Relaxed structures: In2PAs

One point defect at a time was put into In2PAs: In-on-As antisite; In vacancy; As interstitial. The perfect cell has 32 atoms. Its lattice was held, and the atoms relaxed.

A neutral In-on-As antisite in In2PAs (P-4m2), 32-atom cell, spin-polarized, relaxed in PBE (VASP):
{"group": "I-42m", "cell": {"a": 12.145, "c": 12.153}, "sites": [["As", "2a", 0, 0, 0], ["As", "4c", 0, 0.5, 0], ["As", "8i", 0.2455, 0.2455, 0.5011], ["In", "2b", 0, 0, 0.5], ["In", "8i", 0.1258, 0.1258, 0.6441], ["In", "8i", 0.1267, 0.1267, 0.1257], ["In", "16j", 0.1221, 0.3728, 0.3726], ["P", "16j", 0.0008, 0.2534, 0.2435]]}

A neutral In vacancy in In2PAs (P-4m2), 32-atom cell, spin-polarized, relaxed in PBE (VASP):
{"group": "Fmm2", "cell": {"a": 17.176, "b": 17.176, "c": 12.153}, "sites": [["As", "8d", 0.1076, 0, 0.3623], ["As", "8d", 0.1276, 0, 0.8764], ["As", "16e", 0.1245, 0.249, 0.3765], ["In", "4a", 0, 0, 0.7479], ["In", "8b", 0.25, 0.25, 0.2455], ["In", "8c", 0, 0.2491, 0.2441], ["In", "8d", 0.2429, 0, 0.2496], ["In", "16e", 0.1235, 0.1249, 0.0079], ["In", "16e", 0.124, 0.1199, 0.5011], ["P", "8c", 0, 0.1236, 0.1291], ["P", "8c", 0, 0.1242, 0.6254], ["P", "16e", 0.2495, 0.1239, 0.6249]]}

A neutral As interstitial in In2PAs (P-4m2), 32-atom cell, spin-polarized, relaxed in PBE (VASP):
33
Lattice="8.5878 0 6.0763 0 8.5878 6.0763 -8.5878 0 6.0763" pbc="T T T"
In 0.044 2.034 1.541
P -4.161 0.015 3.013
P 4.13 0.028 3.055
P 0.043 4.089 3.057
In -6.198 0.001 4.541
In 2.036 0.029 4.534
In 6.161 0.038 4.636
In -2.102 0.057 4.569
As -2.16 2.286 6.009
As 2.199 2.173 6.097
As -2.125 6.435 6.08
In -4.272 2.164 7.632
In 0.036 2.522 7.553
In 0.074 6.508 7.596
In 4.353 2.176 7.656
In -4.233 6.426 7.679
In 4.35 6.46 7.702
As -1.051 0.308 8.355
P -4.286 4.289 9.114
P 4.299 4.314 9.1
P -0.034 8.565 9.12
P 0.031 4.472 9.164
In 6.441 4.353 10.493
In -6.4 4.306 10.601
In 2.193 4.339 10.591
In -2.155 4.359 10.564
As -2.107 2.214 12.148
As 2.179 2.163 12.122
As -6.319 6.434 12.193
As -2.096 6.457 12.191
As 2.22 6.469 12.169
In 0.1 6.127 13.682
P 0.223 7.619 15.84
